Relaxed structures: GaAlTe2

In a sheet of GaAlTe2, a fraction x of the Ga atoms was replaced by In. Every composition used one cell of 12 atoms with 3 of these sites, and the atoms and the in-plane lattice relaxed.

A sheet of GaAlTe2, relaxed in PBE:
12
Lattice="0 7.1372 0 -6.181 -3.5686 0 0 0 18.0441" pbc="T T F"
Te -4.121 -2.379 6.494
Te -2.06 1.19 6.494
Te 0 4.758 6.494
Ga -4.121 0 7.777
Ga 0 0 7.777
Ga -2.06 3.569 7.777
Al -4.121 0 10.281
Al 0 0 10.281
Al -2.06 3.569 10.281
Te -4.121 -2.379 11.552
Te -2.06 1.19 11.552
Te 0 4.758 11.552

A sheet of GaAlTe2, relaxed in r2SCAN:
12
Lattice="0 7.0845 0 -6.1354 -3.5423 0 0 0 18.0441" pbc="T T F"
Te -4.09 -2.362 6.524
Te -2.045 1.181 6.524
Te 0 4.723 6.524
Ga -4.09 0 7.786
Ga 0 0 7.786
Ga -2.045 3.542 7.786
Al -4.09 0 10.269
Al 0 0 10.269
Al -2.045 3.542 10.269
Te -4.09 -2.362 11.525
Te -2.045 1.181 11.525
Te 0 4.723 11.525

A sheet of InGa2Al3Te6, relaxed in PBE:
12
Lattice="0 7.2105 0 -6.2445 -3.6052 0 0 0 18.1435" pbc="T T F"
Te -4.046 -2.336 6.481
Te -2.199 1.269 6.481
Te 0 4.672 6.481
Ga -4.163 0 7.817
In 0 0 7.806
Ga -2.081 3.605 7.817
Al -4.163 0 10.334
Al -2.081 3.605 10.334
Al 0 0 10.461
Te -4.133 -2.386 11.629
Te -2.111 1.219 11.629
Te 0 4.773 11.629

A sheet of InGa2Al3Te6, relaxed in r2SCAN:
12
Lattice="0 7.1583 0 -6.1993 -3.5792 0 0 0 18.1435" pbc="T T F"
Te -4.018 -2.32 6.51
Te -2.181 1.259 6.51
Te 0 4.64 6.51
Ga -4.133 0 7.823
In 0 0 7.821
Ga -2.066 3.579 7.823
Al -4.133 0 10.319
Al -2.066 3.579 10.319
Al 0 0 10.455
Te -4.102 -2.368 11.602
Te -2.097 1.211 11.602
Te 0 4.737 11.602

A sheet of In2GaAl3Te6, relaxed in PBE:
12
Lattice="0 7.2778 0 -6.3028 -3.6389 0 0 0 18.2364" pbc="T T F"
Te -4.202 -2.302 6.457
Te -6.196 1.151 6.457
Te -2.208 1.151 6.457
Ga -4.202 0 7.841
In 0 0 7.853
In -2.101 3.639 7.853
Al -4.202 0 10.376
Al 0 0 10.518
Al -2.101 3.639 10.518
Te -4.202 -2.388 11.708
Te -6.27 1.194 11.708
Te -2.134 1.194 11.708

A sheet of InAlTe2, relaxed in PBE:
12
Lattice="0 7.3373 0 -6.3543 -3.6687 0 0 0 18.3294" pbc="T T F"
Te -4.236 -2.446 6.425
Te -2.118 1.223 6.425
Te 0 4.892 6.425
In -4.236 0 7.886
In 0 0 7.886
In -2.118 3.669 7.886
Al -4.236 0 10.567
Al 0 0 10.567
Al -2.118 3.669 10.567
Te -4.236 -2.446 11.793
Te -2.118 1.223 11.793
Te 0 4.892 11.793
